Crystal record: ZrNbNi2 (Pm)

ZrNbNi2 was modelled from ZrTiNi2 (Pm; itself made from NiTi by substitution) by replacing Ti by Nb.

Structure relaxed by PBEsol in the program VASP. Also run on that structure: r2SCAN (VASP). Relaxed separately: the machine-learned potential PET-OMat-S.

Computing times, on virtual CPUs of a shared Intel Xeon server
Method | k-points | One run
PBEsol (VASP) | 12×9×7 | 2.7 min on 1 CPU
r2SCAN (VASP) | 12×9×7 | 4.5 min on 2 CPUs
PET-OMat-S | n/a | under 1 s on 1 CPU
One run is the wall time to compute the 4-atom cell from scratch, at fixed geometry with those k-points, plus any analysis of its bands, orbitals and charges, which differs between methods.

A machine-learned potential finds that this structure, once disturbed, distorts and gains at least 11 meV per atom. The relaxed crystal lies within 0.1 Å of the higher symmetry Amm2. In a test of crystals so near a higher symmetry, about one in twenty had stopped over 1 meV per atom short of its minimum. The properties listed below are for a state with no moment on Ni. The Fermi velocity is from interpolated bands, which at times puts it 10 to 20% too low. The density of states is a broadened average over interpolated bands, and can be 20% or more from the value at the Fermi level itself.

Property | Method and value
Formation energy (eV/atom) | PBEsol gives −0.283, PET-OMat-S gives −0.279
Volume per atom (Å³) | PBEsol gives 15.14, PET-OMat-S gives 15.71
Bulk modulus (GPa) | PET-OMat-S gives 158
Density of states at E_F (states/eV per atom) | PBEsol gives 1.10, r2SCAN gives 0.99
Mean Fermi velocity (10⁵ m/s) | PBEsol gives 1.9, r2SCAN gives 2.0

It has no band gap in PBEsol, and the states at the Fermi level are mainly Ni d and Nb d.

At 0 K, PET-OMat-S finds it unstable, with imaginary vibration in a supercell of 64 atoms (down to 92i cm⁻¹).

The crystal is monoclinic (Pm). Its primitive cell in JSON:
{"lattice_angstrom": [[3.1628, 0.0, -0.0717], [0.0, 3.9607, 0.0], [-1.4986, 0.0, 4.8685]], "species": ["Nb", "Ni", "Ni", "Zr"], "fractional": [[0.3588, 0.0, 0.2193], [0.918, 0.5, 0.338], [0.0767, 0.0, 0.6524], [0.6464, 0.5, 0.7902]]}